Relaxed structures: Sn

In pure Sn, a fraction x of the Sn atoms was replaced by Ge. Every composition used one cell of 8 atoms, and the atoms and the lattice relaxed.

Sn3Ge (I-42d), relaxed in PBEsol (Quantum ESPRESSO):
{"group": "I-42d", "cell": {"a": 7.989, "c": 6.173}, "sites": [["Ge", "4a", 0, 0, 0], ["Sn", "4b", 0, 0, 0.5], ["Sn", "8d", 0.229, 0.75, 0.125]]}

SnGe (I-4m2), relaxed in PBEsol (Quantum ESPRESSO):
{"group": "I-4m2", "cell": {"a": 5.461, "c": 3.024}, "sites": [["Ge", "2c", 0, 0.5, 0.25], ["Sn", "2a", 0, 0, 0]]}

SnGe3 (I-42d), unstable to distortion according to a learned potential, relaxed in PBEsol (Quantum ESPRESSO):
{"group": "I-42d", "cell": {"a": 7.492, "c": 5.843}, "sites": [["Ge", "4a", 0, 0, 0], ["Ge", "8d", 0.2276, 0.25, 0.125], ["Sn", "4b", 0, 0, 0.5]]}
